Trigonal NbMo4 from first principles

NbMo4 was derived from WMo4 (R-3m; itself made from Mo by substitution) by replacing W by Nb.

The geometry is from PBEsol (VASP, 450 eV cutoff) under symmetry constraints. Single-point runs followed with LAK (VASP). Values from the machine-learned potential PET-OMAD-S follow a separate relaxation.

Computing times, on virtual CPUs of a shared server
Method | k-points | One run
PBEsol (VASP) | 15×15×15 | 2.6 min on 4 CPUs
LAK (VASP) | 15×15×15 | 3.4 min on 8 CPUs
PET-OMAD-S | n/a | under 1 s on 1 CPU
One run is the wall time to compute the 5-atom cell from scratch, at fixed geometry with those k-points, plus any analysis of its bands, orbitals and charges, which differs between methods.

A machine-learned potential finds that this structure, once disturbed, distorts and gains at least 363 meV per atom. The density of states is a broadened average over interpolated bands, and can be 20% or more from the value at the Fermi level itself.

{"space_group": "R-3m (No. 166, hexagonal axes)", "abc_angstrom": [3.009, 3.009, 30.895], "angles": [90, 90, 120], "sites": [["Mo", "6c", 0, 0, 0.098], ["Mo", "6c", 0, 0, 0.3], ["Nb", "3b", 0, 0, 0.5]]}

Property | Method and value
Formation energy (eV/atom) | PBEsol gives 0.333, PET-OMAD-S gives 0.349
Volume per atom (Å³) | PBEsol gives 16.15, PET-OMAD-S gives 16.19
Bulk modulus (GPa) | PET-OMAD-S gives 224
Density of states at E_F (states/eV per atom) | PBEsol gives 0.84, LAK gives 0.74

It has no band gap in PBEsol, and the states at the Fermi level are mainly Mo d.

At 0 K, PET-OMAD-S finds no imaginary vibration in a supercell of 80 atoms. In PBEsol it is unstable against its elements.